Relaxed structures: Si3C2Ge

Films of Si3C2Ge with (100) faces were cut to different thicknesses. Each has the bulk's composition, and bare surfaces. Indices refer to the conventional cell of the ordered crystal (I-4m2). The in-plane lattice was held at the bulk's, and all atoms relaxed.

The (100) surface of Si3C2Ge (I-4m2), 4.9 Å film, relaxed in PBEsol (GPAW):
18
Lattice="3.259 0 0 0 14.8964 0 0 0 16.2554" pbc="T T F"
Ge 1.629 7.208 5.801
C 1.629 2.998 6.526
C 1.629 12.207 6.596
Si 0 13.03 6.613
Si 0 3.789 6.777
Si 0 8.618 6.887
Ge 0 0.09 8.128
Si 1.629 2.027 8.128
C 0 5.15 8.128
Si 1.629 6.218 8.128
C 0 10.037 8.128
Si 1.629 11.121 8.128
Si 0 8.618 9.368
Si 0 3.789 9.479
Si 0 13.03 9.643
C 1.629 2.998 9.73
C 1.629 12.207 9.659
Ge 1.629 7.208 10.455

The (100) surface of Si3C2Ge (I-4m2), 6.5 Å film, relaxed in PBEsol (GPAW):
24
Lattice="3.259 0 0 0 14.8964 0 0 0 17.8831" pbc="T T F"
Ge 1.629 7.391 6.097
C 1.629 3.193 6.256
Si 0 12.846 6.544
Si 0 3.908 6.657
C 1.629 12.054 6.726
Si 0 8.425 7.539
Ge 0 0.058 7.608
Si 1.629 1.908 7.56
C 0 4.985 8.2
Si 1.629 6.062 8.209
Si 1.629 11.071 8.294
C 0 10.028 8.525
C 1.629 2.58 9.358
Si 0 3.623 9.589
C 1.629 12.433 9.683
Si 0 13.511 9.675
Si 1.629 0.977 10.344
Ge 1.629 7.507 10.275
Si 0 9.357 10.323
C 0 4.606 11.157
Si 1.629 11.356 11.226
Si 1.629 5.398 11.339
C 0 10.642 11.627
Ge 0 14.839 11.786

The (100) surface of Si3C2Ge (I-4m2), 8.1 Å film, relaxed in PBEsol (GPAW):
30
Lattice="3.259 0 0 0 14.8964 0 0 0 19.5107" pbc="T T F"
Ge 1.629 7.354 5.737
C 1.629 2.848 6.571
Si 0 13.085 6.561
C 1.629 12.285 6.654
Si 0 3.585 6.854
Si 0 8.449 7.172
Si 1.629 6.024 7.85
Ge 0 0.055 8.008
Si 1.629 1.858 8.132
C 0 4.988 8.111
C 0 10.09 8.144
Si 1.629 11.139 8.088
C 1.629 2.867 9.755
Si 0 3.96 9.755
Ge 1.629 7.419 9.755
Si 0 9.14 9.755
C 1.629 12.156 9.755
Si 0 13.21 9.755
Si 1.629 1.858 11.379
C 0 4.988 11.399
C 0 10.09 11.367
Si 1.629 11.139 11.423
Ge 0 0.055 11.503
Si 1.629 6.024 11.661
Si 0 8.449 12.339
Si 0 3.585 12.657
C 1.629 2.848 12.94
C 1.629 12.285 12.857
Si 0 13.085 12.949
Ge 1.629 7.354 13.774

The (100) surface of Si3C2Ge (I-4m2), 9.8 Å film, relaxed in PBEsol (GPAW):
36
Lattice="3.259 0 0 0 14.8964 0 0 0 21.1384" pbc="T T F"
Ge 1.629 7.436 5.783
C 1.629 2.996 6.457
Si 0 12.913 6.631
C 1.629 12.099 6.739
Si 0 3.711 6.791
Si 0 8.393 7.282
Ge 0 0.093 7.748
Si 1.629 1.874 7.923
Si 1.629 6.122 7.902
C 0 5.049 8.129
Si 1.629 10.994 8.219
C 0 9.963 8.361
Si 0 13.229 9.531
C 1.629 2.822 9.598
Si 0 3.902 9.67
C 1.629 12.201 9.746
Ge 1.629 7.427 9.907
Si 0 9.122 10.06
Si 1.629 1.674 11.078
Ge 0 14.875 11.231
C 0 4.753 11.393
C 0 10.27 11.54
Si 1.629 11.35 11.469
Si 1.629 5.781 11.608
C 1.629 2.514 12.777
Si 0 3.546 12.92
C 1.629 12.497 13.01
Si 0 9.322 13.215
Si 0 13.57 13.236
Ge 1.629 7.541 13.39
Si 1.629 0.945 13.857
Si 1.629 11.159 14.347
C 0 4.651 14.4
Si 1.629 5.465 14.507
C 0 10.444 14.682
Ge 0 14.885 15.356
